Ca4Ni (Pm-3m)

The starting structure is a calculated one from the Alexandria database (agm003298306).

How was it computed?
We optimised the atoms and lattice with plane-wave r2SCAN in our DFT code, keeping the symmetry. For comparison we relaxed it with the hybrid HSE06 (our DFT code).

Computing times, on virtual CPUs of a shared AMD EPYC server
Method | k-points | One run
r2SCAN (our DFT code) | 7×7×7 | 19 s on 1 CPU
MS2 (GPAW) | 7×7×7 | not given
r2SCAN-L (VASP) | 7×7×7 | not given
HSE06 (our DFT code) | 6×6×6 | 38 s on 4 CPUs
One run is the wall time to compute the 5-atom cell from scratch, at fixed geometry with those k-points, plus any analysis of its bands, orbitals and charges, which differs between methods.

The properties listed below are for a state with no moment on Ni. The plasma energy is the unscreened one, from the bands' slopes on the Fermi surface, which was sampled on a fine grid of its own, and not on the k-mesh. It is not the plasmon's energy, which is shifted by transitions between bands. Among metals that have been measured, Drude fits to optical data mostly come within 10% of such values for simple and noble metals. They are up to about 40% lower for transition metals and their compounds, and lower still for strongly correlated ones. The resistivity is only the part that phonons cause in a perfect, ordered crystal, by the Boltzmann equation with harmonic phonons and no thermal expansion. In tests, half of 74 compounds measured 1.1 to 2 times r2SCAN's value, or 1.2 to 2.1 times PBEsol's, in part from their defects. A quarter measured more, carbides often several times as much, and a few about a third less than was computed. HSE06 tends to make a metal's bands too wide and its moments too large, so a GGA is often nearer to measurement.

Where are the atoms?
The crystal is cubic (Pm-3m). Its primitive cell in fractional coordinates:
a, b, c = 5.579, 5.579, 5.579 Å; α, β, γ = 90°, 90°, 90°
Ca 0 0 0
Ca 0 0.5 0.5
Ca 0.5 0 0.5
Ca 0.5 0.5 0
Ni 0.5 0.5 0.5

What does the calculation predict?
Method | Formation energy (eV/atom) | Volume per atom (Å³) | Resistivity from phonons at 300 K (mean over directions), in μΩ cm | Drude plasma energy (mean over directions), in eV
r2SCAN | 0.001 | 34.72 | 11.6 | 3.39
HSE06 | −0.013 | 35.39 | n/a | n/a

It has no band gap in r2SCAN, and the states at the Fermi level are mainly Ca s and Ca d. It has none in HSE06 either. LDA in the program Quantum ESPRESSO disagrees on the volume per atom, giving 31.25 Å³.

What is known of its stability?
At 0 K, r2SCAN finds no imaginary vibration in a supercell of 40 atoms.